Relaxed structures: Ba3ScO

In Ba3ScO, a fraction x of the Sc atoms was replaced by Pb. Every composition used one cell of 10 atoms with 2 of these sites, and the atoms and the lattice relaxed.

Ba3ScO (Pm-3m), relaxed in PBEsol (Quantum ESPRESSO):
{"group": "Pm-3m", "cell": {"a": 5.485}, "sites": [["Ba", "3c", 0, 0.5, 0.5], ["O", "1b", 0.5, 0.5, 0.5], ["Sc", "1a", 0, 0, 0]]}

Ba3ScO (Pm-3m), relaxed in N12 (VASP):
{"group": "Pm-3m", "cell": {"a": 5.549}, "sites": [["Ba", "3c", 0, 0.5, 0.5], ["O", "1b", 0.5, 0.5, 0.5], ["Sc", "1a", 0, 0, 0]]}

Ba3ScO (Pm-3m), relaxed in LAK (VASP):
{"group": "Pm-3m", "cell": {"a": 5.702}, "sites": [["Ba", "3c", 0, 0.5, 0.5], ["O", "1b", 0.5, 0.5, 0.5], ["Sc", "1a", 0, 0, 0]]}

Ba3ScO (Pm-3m), relaxed in vdW-DF (SIESTA):
{"group": "Pm-3m", "cell": {"a": 5.634}, "sites": [["Ba", "3c", 0, 0.5, 0.5], ["O", "1b", 0.5, 0.5, 0.5], ["Sc", "1a", 0, 0, 0]]}

Ba6ScPbO2 (Fm-3m), relaxed in PBEsol (Quantum ESPRESSO):
{"group": "Fm-3m", "cell": {"a": 10.88}, "sites": [["Ba", "24d", 0, 0.25, 0.25], ["O", "8c", 0.25, 0.25, 0.25], ["Pb", "4a", 0, 0, 0], ["Sc", "4b", 0, 0, 0.5]]}

Ba6ScPbO2 (Fm-3m), relaxed in LDA (GPAW):
{"group": "Fm-3m", "cell": {"a": 10.753}, "sites": [["Ba", "24d", 0, 0.25, 0.25], ["O", "8c", 0.25, 0.25, 0.25], ["Pb", "4a", 0, 0, 0], ["Sc", "4b", 0, 0, 0.5]]}

Ba6ScPbO2 (Fm-3m), relaxed in N12 (VASP):
{"group": "Fm-3m", "cell": {"a": 10.978}, "sites": [["Ba", "24d", 0, 0.25, 0.25], ["O", "8c", 0.25, 0.25, 0.25], ["Pb", "4a", 0, 0, 0], ["Sc", "4b", 0, 0, 0.5]]}

Ba6ScPbO2 (Fm-3m), relaxed in LAK (VASP):
{"group": "Fm-3m", "cell": {"a": 11.262}, "sites": [["Ba", "24d", 0, 0.25, 0.25], ["O", "8c", 0.25, 0.25, 0.25], ["Pb", "4a", 0, 0, 0], ["Sc", "4b", 0, 0, 0.5]]}

Ba6ScPbO2 (Fm-3m), relaxed in vdW-DF (SIESTA):
{"group": "Fm-3m", "cell": {"a": 11.23}, "sites": [["Ba", "24d", 0, 0.25, 0.25], ["O", "8c", 0.25, 0.25, 0.25], ["Pb", "4a", 0, 0, 0], ["Sc", "4b", 0, 0, 0.5]]}

Ba3PbO (Pm-3m), relaxed in r2SCAN (VASP):
{"group": "Pm-3m", "cell": {"a": 5.486}, "sites": [["Ba", "3c", 0, 0.5, 0.5], ["O", "1b", 0.5, 0.5, 0.5], ["Pb", "1a", 0, 0, 0]]}

Ba3PbO (Pm-3m), relaxed in LDA (GPAW):
{"group": "Pm-3m", "cell": {"a": 5.373}, "sites": [["Ba", "3c", 0, 0.5, 0.5], ["O", "1b", 0.5, 0.5, 0.5], ["Pb", "1a", 0, 0, 0]]}

Ba3PbO (Pm-3m), relaxed in N12 (VASP):
{"group": "Pm-3m", "cell": {"a": 5.456}, "sites": [["Ba", "3c", 0, 0.5, 0.5], ["O", "1b", 0.5, 0.5, 0.5], ["Pb", "1a", 0, 0, 0]]}

Ba3PbO (Pm-3m), relaxed in vdW-DF (SIESTA):
{"group": "Pm-3m", "cell": {"a": 5.602}, "sites": [["Ba", "3c", 0, 0.5, 0.5], ["O", "1b", 0.5, 0.5, 0.5], ["Pb", "1a", 0, 0, 0]]}
